Hf5S8Se2 (C2/m)

The starting structure is that of HfS2 (P-3m1), with 1/5 of the S replaced by Se in one ordered arrangement.

Our DFT code relaxed the cell in r2SCAN+D3(BJ), with our DFT code's soft PAW datasets, plane waves to 500 eV, Gaussian smearing of 0.02 eV. That geometry also served for the hybrid HSE06+D3(BJ) (our DFT code). A copy was also relaxed with rVV10 (our DFT code).

Computing times, on virtual CPUs of a shared AMD EPYC server
Method | k-points | One run
r2SCAN+D3(BJ) (our DFT code) | 7×3×7 | 1.7 min on 2 CPUs
r2SCAN+D3(BJ) (VASP) | 7×3×7 | not given
rVV10 (our DFT code) | 7×3×7 | 68 s on 2 CPUs
r2SCAN+rVV10 (our DFT code) | 7×3×7 | 63 s on 2 CPUs
mTASK (VASP) | 7×3×7 | not given
HSE06+D3(BJ) (our DFT code) | 4×2×4 | 65 s on 4 CPUs
HISS (our DFT code) | 4×2×4 | 72 s on 4 CPUs
One run is the wall time to compute the 15-atom cell from scratch, at fixed geometry with those k-points, plus any analysis of its bands, orbitals and charges, which differs between methods. Semilocal runs correct the energies, forces and stresses of HSE06+D3(BJ) (our DFT code) and HISS (our DFT code) for a coarse k-mesh, and a single run's time leaves them out.

The formation energy's elemental references include the S8 molecule. The HSE06+D3(BJ) k-mesh is coarse, which can put its gap about 0.05 eV off.

The crystal is monoclinic (C2/m). Its primitive cell in POSCAR format:
Hf5S8Se2
1.0
0 3.6548 0
-2.1021 0 8.4024
11.2481 -1.8274 -0.072
S Se Hf
8 2 5
Direct
0.5137 0.2094 0.0274
0.1146 0.0143 0.2292
0.6856 0.3902 0.3712
0.7146 0.8124 0.4292
0.2854 0.1876 0.5708
0.3144 0.6098 0.6288
0.8854 0.9857 0.7708
0.4863 0.7906 0.9726
0.0811 0.5753 0.1622
0.9189 0.4247 0.8378
0.601 0.8061 0.202
0.2015 0.602 0.4031
0.7985 0.398 0.5969
0.399 0.1939 0.798
0 0 0

Method | Band gap (eV) | Formation energy (eV/atom) | Volume per atom (Å³) | Bulk modulus (GPa)
r2SCAN+D3(BJ) | 1.23 | −1.822 | 22.99 | n/a
HSE06+D3(BJ) | 1.69 | n/a | n/a | n/a
rVV10 | 0.85 | −1.611 | 23.39 | 38

In r2SCAN+D3(BJ) the gap is indirect; the valence edge is mainly S p and Se p; the conduction edge is mainly Hf d.

The measured band gap is 1.729 eV at 300 K (Lin et al., 2022; on samples of about this composition whose sites are disordered), while HSE06+D3(BJ) gives 1.69 eV.

At 0 K, rVV10 finds no imaginary vibration at the zone centre.